Relaxed structures: MnFe3Co4Ni8

The amount of Al in MnFe3Co4Ni8 was varied, by putting it in place of one Ni atom (site 6 of 8) in cells of 32 and 16 atoms. In each cell the atoms and the lattice relaxed.

MnFe3Co4Ni8 (Pmm2), spin-polarized, relaxed in r2SCAN:
{"group": "Pmm2", "cell": {"a": 3.531, "b": 3.567, "c": 13.912}, "sites": [["Co", "1b", 0, 0.5, 0.6202], ["Co", "1c", 0.5, 0, 0.1259], ["Co", "1c", 0.5, 0, 0.3747], ["Co", "1d", 0.5, 0.5, 0.4975], ["Fe", "1a", 0, 0, 0.0024], ["Fe", "1a", 0, 0, 0.2502], ["Fe", "1a", 0, 0, 0.4985], ["Mn", "1a", 0, 0, 0.7503], ["Ni", "1b", 0, 0.5, 0.126], ["Ni", "1b", 0, 0.5, 0.3727], ["Ni", "1b", 0, 0.5, 0.8787], ["Ni", "1c", 0.5, 0, 0.6229], ["Ni", "1c", 0.5, 0, 0.8781], ["Ni", "1d", 0.5, 0.5, 0.0016], ["Ni", "1d", 0.5, 0.5, 0.2501], ["Ni", "1d", 0.5, 0.5, 0.7502]]}

Al substituting for Ni (site 6 of 8) in MnFe3Co4Ni8 (Pmm2), 6.25% Al, spin-polarized, relaxed in PBEsol:
32
Lattice="-3.4779 3.5443 0 -3.4779 -3.5443 0 3.4779 0 13.9103" pbc="T T T"
Fe -3.478 -3.536 0.017
Ni -1.739 -1.772 0.013
Fe -3.478 -0.009 0.017
Ni -1.739 1.772 0.013
Ni -3.478 -1.772 1.746
Co -5.217 0 1.731
Co -1.739 0 1.731
Ni -3.478 1.772 1.724
Ni -1.741 -1.772 3.446
Fe -3.478 0.044 3.443
Fe 0 -0.044 3.443
Ni -1.737 1.772 3.446
Al -3.478 -1.772 5.204
Co -5.217 0 5.229
Co -1.739 0 5.229
Ni -3.478 1.772 5.196
Co -1.729 -1.772 6.974
Fe -3.478 0.036 6.986
Fe 0 -0.036 6.986
Co -1.749 1.772 6.974
Co 0 1.772 8.627
Co 0 -1.772 8.65
Ni -1.739 0 8.688
Ni 1.739 0 8.688
Ni -1.741 -1.772 10.441
Mn -3.478 -0.006 10.428
Mn 0 0.006 10.428
Ni -1.737 1.772 10.441
Ni 0 -1.772 12.201
Ni -1.739 0 12.196
Ni 1.739 0 12.196
Ni 0 1.772 12.211

Al substituting for Ni (site 6 of 8) in MnFe3Co4Ni8 (Pmm2), 6.25% Al, spin-polarized, relaxed in r2SCAN:
32
Lattice="-3.5152 3.6015 0 -3.5152 -3.6015 0 3.5152 0 13.9753" pbc="T T T"
Fe -3.515 -3.593 0.017
Ni -1.758 -1.801 0.012
Fe -3.515 -0.009 0.017
Ni -1.757 1.801 0.012
Co -5.273 0 1.742
Co -1.758 0 1.742
Ni -3.515 1.801 1.727
Ni -3.515 -1.801 1.755
Fe 0 -0.056 3.449
Fe -3.515 0.056 3.449
Ni -1.762 -1.801 3.463
Ni -1.753 1.801 3.463
Al -3.515 -1.801 5.2
Ni -3.515 1.801 5.211
Co -5.273 0 5.253
Co -1.758 0 5.253
Co -1.752 -1.801 6.989
Fe -3.515 0.028 7.009
Fe 0 -0.028 7.009
Co -1.764 1.801 6.989
Co 0 -1.801 8.68
Ni -1.758 0 8.722
Ni 1.758 0 8.722
Co 0 1.801 8.69
Ni -1.763 -1.801 10.492
Mn -3.515 0.007 10.496
Mn 0 -0.007 10.496
Ni -1.752 1.801 10.492
Ni 0 -1.801 12.274
Ni -1.758 0 12.274
Ni 1.758 0 12.274
Ni 0 1.801 12.279

Al substituting for Ni (site 6 of 8) in MnFe3Co4Ni8 (Pmm2), 12.5% Al, spin-polarized, relaxed in PBEsol:
16
Lattice="3.4558 0 0 0 3.5643 0 0 0 14.029" pbc="T T T"
Fe 0 0 0.002
Ni 1.728 1.782 0
Co 1.728 0 1.727
Ni 0 1.782 1.727
Fe 0 0 3.418
Ni 1.728 1.782 3.437
Al 0 1.782 5.25
Co 1.728 0 5.273
Fe 0 0 7.092
Co 1.728 1.782 7.077
Co 0 1.782 8.73
Ni 1.728 0 8.783
Mn 0 0 10.532
Ni 1.728 1.782 10.543
Ni 1.728 0 12.303
Ni 0 1.782 12.309

Al substituting for Ni (site 6 of 8) in MnFe3Co4Ni8 (Pmm2), 12.5% Al, spin-polarized, relaxed in r2SCAN (doubtful: it relaxed to a cell whose proportions differ from the given one's by over 8%):
16
Lattice="3.3174 0 0 0 3.6842 0 0 0 14.6471" pbc="T T T"
Co 1.659 0 1.787
Ni 0 1.842 1.772
Fe 0 0 3.547
Ni 1.659 1.842 3.56
Co 1.659 0 5.447
Al 0 1.842 5.451
Fe 0 0 7.356
Co 1.659 1.842 7.411
Ni 1.659 0 9.194
Co 0 1.842 9.188
Ni 1.659 1.842 11.037
Mn 0 0 11.053
Ni 1.659 0 12.881
Ni 0 1.842 12.866
Fe 0 0 14.645
Ni 1.659 1.842 14.631
